Relaxed structures: Cd2SSe

In Cd2SSe, one Cd atom in 18 (next to 1 S and 3 Se) was replaced by Cu or Ga. All runs used one cell of 36 atoms, in which the atoms and the lattice relaxed.

Cu substituting for Cd (next to 1 S and 3 Se) in Cd2SSe (P3m1), 1 in 18, spin-polarized, relaxed in PBEsol (VASP):
{"group": "R3m", "cell": {"a": 12.539, "c": 20.632}, "sites": [["Cd", "3a", 0, 0, 0.5031], ["Cd", "3a", 0, 0, 0.8376], ["Cd", "9b", 0.1088, 0.2176, 0.3283], ["Cd", "9b", 0.1105, 0.221, 0.9998], ["Cd", "9b", 0.1105, 0.5553, 0.3291], ["Cd", "18c", 0.0016, 0.3296, 0.1701], ["Cu", "3a", 0, 0, 0.174], ["S", "3a", 0, 0, 0.2841], ["S", "3a", 0, 0, 0.6252], ["S", "3a", 0, 0, 0.9591], ["S", "18c", 0.0013, 0.3334, 0.9593], ["Se", "9b", 0.1012, 0.2025, 0.1276], ["Se", "9b", 0.1099, 0.5549, 0.1235], ["Se", "9b", 0.1106, 0.5553, 0.4568]]}

Ga substituting for Cd (next to 1 S and 3 Se) in Cd2SSe (P3m1), 1 in 18, relaxed in PBEsol (VASP):
{"group": "R3m", "cell": {"a": 12.637, "c": 20.686}, "sites": [["Cd", "3a", 0, 0, 0.5043], ["Cd", "3a", 0, 0, 0.8365], ["Cd", "9b", 0.1103, 0.2205, 0.9974], ["Cd", "9b", 0.111, 0.222, 0.3284], ["Cd", "9b", 0.1111, 0.5555, 0.3296], ["Cd", "18c", 0.0004, 0.3336, 0.5043], ["Ga", "3a", 0, 0, 0.1701], ["S", "3a", 0, 0, 0.2837], ["S", "3a", 0, 0, 0.6261], ["S", "3a", 0, 0, 0.9588], ["S", "18c", 0.0004, 0.3327, 0.9598], ["Se", "9b", 0.1049, 0.2099, 0.1275], ["Se", "9b", 0.1105, 0.5552, 0.4574], ["Se", "9b", 0.1107, 0.2215, 0.4565]]}
